Orthorhombic Ni5Si from first principles

The starting structure is a calculated one from the Alexandria database (agm003204005).

How was it computed?
We optimised the atoms and lattice with plane-wave r2SCAN in our DFT code, keeping the symmetry. For comparison we relaxed it with the hybrid HSE06 (our DFT code) and PBEsol (our DFT code).

Computing times, on virtual CPUs of a shared AMD EPYC server
Method | k-points | One run
r2SCAN (our DFT code) | 11×11×11 | 3 min on 1 CPU
PBEsol (our DFT code) | 11×11×11 | 2 min on 1 CPU
r2SCAN (our DFT code, second run) | 11×11×11 | 1.9 min on 1 CPU
MS-PBEl (VASP) | 11×11×11 | not given
HSE06 (our DFT code) | 9×9×9 | 85 s on 12 CPUs
PBEsol+DMFT (w2dynamics) | 10×10×10 | not given
One run is the wall time to compute the 6-atom cell from scratch, at fixed geometry with those k-points, plus any analysis of its bands, orbitals and charges, which differs between methods. DMFT's k-points and times are for primitive cells, which can have fewer atoms, and one run covers its bands and all the iterations of its loop.

r2SCAN tends to overstate a metal's moments. HSE06 tends to make a metal's bands too wide and its moments too large, so a GGA is often nearer to measurement. The density of states is a broadened average over interpolated bands, and can be 20% or more from the value at the Fermi level itself. The spins were started parallel, and another order may lie lower.

What does the calculation predict?
Formation energy (eV/atom): r2SCAN gives −0.263, PBEsol gives −0.330
Spin moment per atom (μB): r2SCAN gives 0.31, HSE06 gives 0.56, PBEsol gives 0.05
Volume per atom (Å³): r2SCAN gives 10.45, PBEsol gives 10.35
Bulk modulus (GPa): PBEsol gives 237
Density of states at E_F (states/eV per atom): r2SCAN gives 0.79, HSE06 gives 0.27, PBEsol gives 1.25
Shear modulus (GPa): PBEsol gives 92

It has no band gap in r2SCAN, and the states at the Fermi level are mainly Ni d. It has none in HSE06 either. The hybrid HSE12s in our DFT code has no result, as it relaxes the parent to another structure. Dynamical mean-field theory (PBEsol+DMFT in w2dynamics; U = 8.5 eV and J = 0.93 eV on Ni d) describes the paramagnet at 600 K. Such results depend on U and J. The paramagnet is a Fermi liquid. It has a mass enhancement of 1.7 and no large unscreened d moment.

What is known of its stability?
At 0 K, r2SCAN finds no imaginary vibration at the zone centre, though HSE06 finds it unstable, with imaginary vibration at the zone centre (down to 446i cm⁻¹).

Where are the atoms?
The crystal is orthorhombic (Cmmm). Its primitive cell in extended XYZ format, in Å:
6
Lattice="1.754 -5.1288 0 1.754 5.1288 0 0 0 3.4847" pbc="T T T"
Si 1.754 0 1.742
Ni 0 0 0
Ni 1.754 -1.696 0
Ni 1.754 1.696 0
Ni 1.754 -3.455 1.742
Ni 1.754 3.455 1.742